Relaxed structures: CrB

Hydrostatic pressure was applied to CrB. The atoms and the lattice relaxed at each pressure.

CrB (I41/amd), relaxed in r2SCAN (VASP):
{"group": "I4_1/amd", "origin": 2, "cell": {"a": 2.903, "c": 15.604}, "sites": [["B", "8e", 0, 0.25, 0.2174], ["Cr", "8e", 0, 0.25, 0.0727]]}

CrB (I41/amd), at 5 GPa, relaxed in r2SCAN (VASP):
{"group": "I4_1/amd", "origin": 2, "cell": {"a": 2.888, "c": 15.53}, "sites": [["B", "8e", 0, 0.25, 0.2173], ["Cr", "8e", 0, 0.25, 0.0728]]}

CrB (I41/amd), at 5 GPa, relaxed in PBEsol (VASP):
{"group": "I4_1/amd", "origin": 2, "cell": {"a": 2.878, "c": 15.463}, "sites": [["B", "8e", 0, 0.25, 0.2171], ["Cr", "8e", 0, 0.25, 0.0727]]}

CrB (I41/amd), at 10 GPa, relaxed in r2SCAN (VASP):
{"group": "I4_1/amd", "origin": 2, "cell": {"a": 2.874, "c": 15.462}, "sites": [["B", "8e", 0, 0.25, 0.2173], ["Cr", "8e", 0, 0.25, 0.0729]]}

CrB (I41/amd), at 15 GPa, relaxed in r2SCAN (VASP):
{"group": "I4_1/amd", "origin": 2, "cell": {"a": 2.861, "c": 15.397}, "sites": [["B", "8e", 0, 0.25, 0.2172], ["Cr", "8e", 0, 0.25, 0.073]]}

CrB (I41/amd), at 15 GPa, relaxed in PBEsol (VASP):
{"group": "I4_1/amd", "origin": 2, "cell": {"a": 2.851, "c": 15.33}, "sites": [["B", "8e", 0, 0.25, 0.033], ["Cr", "8e", 0, 0.25, 0.1772]]}
